Relaxed structures: Mg2Zn3S4Te

In Mg2Zn3S4Te, every Mg atom was replaced by Be, Cd or Hg. Each began in the structure of Mg2Zn3S4Te, and the atoms and the lattice relaxed within its symmetry.

Mg2Zn3S4Te (R3m), relaxed in PBEsol (VASP):
{"group": "R3m", "cell": {"a": 3.947, "c": 49.434}, "sites": [["Mg", "3a", 0, 0, 0.0089], ["Mg", "3a", 0, 0, 0.2587], ["S", "3a", 0, 0, 0.0583], ["S", "3a", 0, 0, 0.5141], ["S", "3a", 0, 0, 0.7861], ["S", "3a", 0, 0, 0.9085], ["Te", "3a", 0, 0, 0.3145], ["Zn", "3a", 0, 0, 0.467], ["Zn", "3a", 0, 0, 0.7392], ["Zn", "3a", 0, 0, 0.8615]]}

Mg2Zn3S4Te (R3m), relaxed in LDA (SIESTA):
{"group": "R3m", "cell": {"a": 3.91, "c": 48.903}, "sites": [["Mg", "3a", 0, 0, 0.7414], ["Mg", "3a", 0, 0, 0.9907], ["S", "3a", 0, 0, 0.0921], ["S", "3a", 0, 0, 0.2136], ["S", "3a", 0, 0, 0.4863], ["S", "3a", 0, 0, 0.9409], ["Te", "3a", 0, 0, 0.6854], ["Zn", "3a", 0, 0, 0.1391], ["Zn", "3a", 0, 0, 0.2605], ["Zn", "3a", 0, 0, 0.5334]]}

Be2Zn3S4Te (R3m), relaxed in PBEsol (VASP):
{"group": "R3m", "cell": {"a": 3.755, "c": 46.139}, "sites": [["Be", "3a", 0, 0, 0.7361], ["Be", "3a", 0, 0, 0.9964], ["S", "3a", 0, 0, 0.082], ["S", "3a", 0, 0, 0.2175], ["S", "3a", 0, 0, 0.4832], ["S", "3a", 0, 0, 0.9515], ["Te", "3a", 0, 0, 0.6832], ["Zn", "3a", 0, 0, 0.1324], ["Zn", "3a", 0, 0, 0.2676], ["Zn", "3a", 0, 0, 0.5334]]}

Cd2Zn3S4Te (R3m), relaxed in r2SCAN (VASP):
{"group": "R3m", "cell": {"a": 4.016, "c": 50.35}, "sites": [["Cd", "3a", 0, 0, 0.01], ["Cd", "3a", 0, 0, 0.259], ["S", "3a", 0, 0, 0.0599], ["S", "3a", 0, 0, 0.5133], ["S", "3a", 0, 0, 0.7864], ["S", "3a", 0, 0, 0.9063], ["Te", "3a", 0, 0, 0.3145], ["Zn", "3a", 0, 0, 0.467], ["Zn", "3a", 0, 0, 0.7402], ["Zn", "3a", 0, 0, 0.8602]]}

Cd2Zn3S4Te (R3m), relaxed in PBEsol (VASP):
{"group": "R3m", "cell": {"a": 3.982, "c": 50.071}, "sites": [["Cd", "3a", 0, 0, 0.741], ["Cd", "3a", 0, 0, 0.9898], ["S", "3a", 0, 0, 0.0936], ["S", "3a", 0, 0, 0.2136], ["S", "3a", 0, 0, 0.4866], ["S", "3a", 0, 0, 0.9402], ["Te", "3a", 0, 0, 0.6856], ["Zn", "3a", 0, 0, 0.1399], ["Zn", "3a", 0, 0, 0.2599], ["Zn", "3a", 0, 0, 0.5331]]}

Hg2Zn3S4Te (R3m), relaxed in PBEsol (VASP):
{"group": "R3m", "cell": {"a": 3.991, "c": 50.302}, "sites": [["Hg", "3a", 0, 0, 0.7407], ["Hg", "3a", 0, 0, 0.9891], ["S", "3a", 0, 0, 0.0943], ["S", "3a", 0, 0, 0.2136], ["S", "3a", 0, 0, 0.4869], ["S", "3a", 0, 0, 0.9398], ["Te", "3a", 0, 0, 0.6857], ["Zn", "3a", 0, 0, 0.1403], ["Zn", "3a", 0, 0, 0.2597], ["Zn", "3a", 0, 0, 0.5331]]}

Hg2Zn3S4Te (R3m), relaxed in LDA (SIESTA):
{"group": "R3m", "cell": {"a": 3.935, "c": 49.361}, "sites": [["Hg", "3a", 0, 0, 0.7411], ["Hg", "3a", 0, 0, 0.9892], ["S", "3a", 0, 0, 0.094], ["S", "3a", 0, 0, 0.2134], ["S", "3a", 0, 0, 0.4868], ["S", "3a", 0, 0, 0.9398], ["Te", "3a", 0, 0, 0.6858], ["Zn", "3a", 0, 0, 0.1403], ["Zn", "3a", 0, 0, 0.2598], ["Zn", "3a", 0, 0, 0.5334]]}

Cd2Zn3S4Te (R3m), held on the lattice of Mg2Zn3S4Te, relaxed in r2SCAN (VASP):
{"group": "R3m", "cell": {"a": 3.973, "c": 49.491}, "sites": [["Cd", "3a", 0, 0, 0.0102], ["Cd", "3a", 0, 0, 0.259], ["S", "3a", 0, 0, 0.0602], ["S", "3a", 0, 0, 0.5134], ["S", "3a", 0, 0, 0.7866], ["S", "3a", 0, 0, 0.9062], ["Te", "3a", 0, 0, 0.3144], ["Zn", "3a", 0, 0, 0.4667], ["Zn", "3a", 0, 0, 0.7401], ["Zn", "3a", 0, 0, 0.8599]]}

Cd2Zn3S4Te (R3m), held on the lattice of Mg2Zn3S4Te, relaxed in PBEsol (VASP):
{"group": "R3m", "cell": {"a": 3.947, "c": 49.435}, "sites": [["Cd", "3a", 0, 0, 0.0103], ["Cd", "3a", 0, 0, 0.2589], ["S", "3a", 0, 0, 0.0601], ["S", "3a", 0, 0, 0.5134], ["S", "3a", 0, 0, 0.7866], ["S", "3a", 0, 0, 0.9063], ["Te", "3a", 0, 0, 0.3144], ["Zn", "3a", 0, 0, 0.4668], ["Zn", "3a", 0, 0, 0.74], ["Zn", "3a", 0, 0, 0.8599]]}
